Computed properties of La3Cu2Ga4 (C2/m)

La3Cu2Ga4 was built from La3Cu2Zn4 (C2/m) by replacing Zn by Ga.

Method
The DFT code relaxed the cell in r2SCAN, with the DFT code's soft PAW datasets, plane waves to 500 eV, Gaussian smearing of 0.1 eV. A copy was also relaxed with the hybrid HSE06, PBEsol and the machine-learned potential PET-MAD-S 1.6.

Computing times, on virtual CPUs of a shared AMD EPYC server
Method | k-points | One run
r2SCAN | 8×8×4 | 2 min on 1 CPU
PBEsol | 8×8×4 | 71 s on 1 CPU
r2SCAN+SOC | 8×8×4 | 86 s on 4 CPUs
HSE06 | 8×8×4 | 81 s on 8 CPUs
HSE12 | 8×8×4 | 97 s on 8 CPUs
PET-MAD-S 1.6 | n/a | under 1 s on 1 CPU
One run is the wall time to compute the 9-atom cell from scratch, at fixed geometry with those k-points, plus any analysis of its bands, orbitals and charges, which differs between methods.

HSE06 tends to make a metal's bands too wide and its moments too large, so a GGA is often nearer to measurement. The density of states is a broadened average over interpolated bands, and can be 20% or more from the value at the Fermi level itself.

Properties
Formation energy (eV/atom): r2SCAN gives −0.585, HSE06 gives −0.607, PBEsol gives −0.532, PET-MAD-S 1.6 gives −0.614
Volume per atom (Å³): r2SCAN gives 22.38, HSE06 gives 22.54, PBEsol gives 21.42, PET-MAD-S 1.6 gives 22.67
Bulk modulus (GPa): PBEsol gives 69, PET-MAD-S 1.6 gives 58
Density of states at E_F (states/eV per atom): r2SCAN gives 0.57, HSE06 gives 0.46, PBEsol gives 0.61
Shear modulus (GPa): PBEsol gives 41, PET-MAD-S 1.6 gives 28
Debye temperature from elasticity (K): PBEsol gives 285, PET-MAD-S 1.6 gives 239
Highest phonon at Γ (cm⁻¹): PBEsol gives 203, PET-MAD-S 1.6 gives 176

It has no band gap in r2SCAN, and the states at the Fermi level are mainly La d and Ga p. It has none in HSE06 or HSE12 either.

Stability
At 0 K, PBEsol finds no imaginary vibration at the zone centre.

Structure
{"space_group": "C2/m (No. 12)", "abc_angstrom": [11.047, 4.481, 8.608], "angles": [90, 109.06, 90], "sites": [["Cu", "4i", 0.5971, 0, 0.2684], ["Ga", "4i", 0.0311, 0, 0.3636], ["Ga", "4i", 0.734, 0, 0.0769], ["La", "2a", 0, 0, 0], ["La", "4i", 0.327, 0, 0.3482]]}